Relaxed structures: HfTiO4

Shear strain was applied to HfTiO4 between [110] and [001]. The strain is the decrease of the right angle between them, in hundredths of a radian. Only the atoms relaxed in the strained cells.

HfTiO4 (I-4m2), +0.75% shear strain between [110] and [001], relaxed in PBE (VASP) (doubtful: the cells may differ in a second way, such as a distortion that only some of them made, so their differences needn't come from the stated change):
{"group": "C2", "cell": {"a": 5.531, "b": 5.53, "c": 5.761, "beta": 118.26}, "sites": [["Hf", "2b", 0, 0.2465, 0.5], ["O", "4c", 0.1982, 0.9982, 0.392], ["O", "4c", 0.2095, 0.2444, 0.9239], ["Ti", "2a", 0, 0.0182, 0]]}

HfTiO4 (I-4m2), +1.5% shear strain between [110] and [001], relaxed in PBE (VASP) (doubtful: the cells may differ in a second way, such as a distortion that only some of them made, so their differences needn't come from the stated change):
{"group": "C2", "cell": {"a": 5.531, "b": 5.53, "c": 5.743, "beta": 117.92}, "sites": [["Hf", "2b", 0, 0.248, 0.5], ["O", "4c", 0.1987, 0.9995, 0.3921], ["O", "4c", 0.21, 0.2431, 0.9238], ["Ti", "2a", 0, 0.0167, 0]]}

HfTiO4 (I-4m2), +2.25% shear strain between [110] and [001], relaxed in PBE (VASP) (doubtful: the cells may differ in a second way, such as a distortion that only some of them made, so their differences needn't come from the stated change):
{"group": "C2", "cell": {"a": 5.531, "b": 5.53, "c": 5.724, "beta": 117.59}, "sites": [["Hf", "2b", 0, 0.2496, 0.5], ["O", "4c", 0.1991, 0.0009, 0.3921], ["O", "4c", 0.2105, 0.2416, 0.9237], ["Ti", "2a", 0, 0.0153, 0]]}
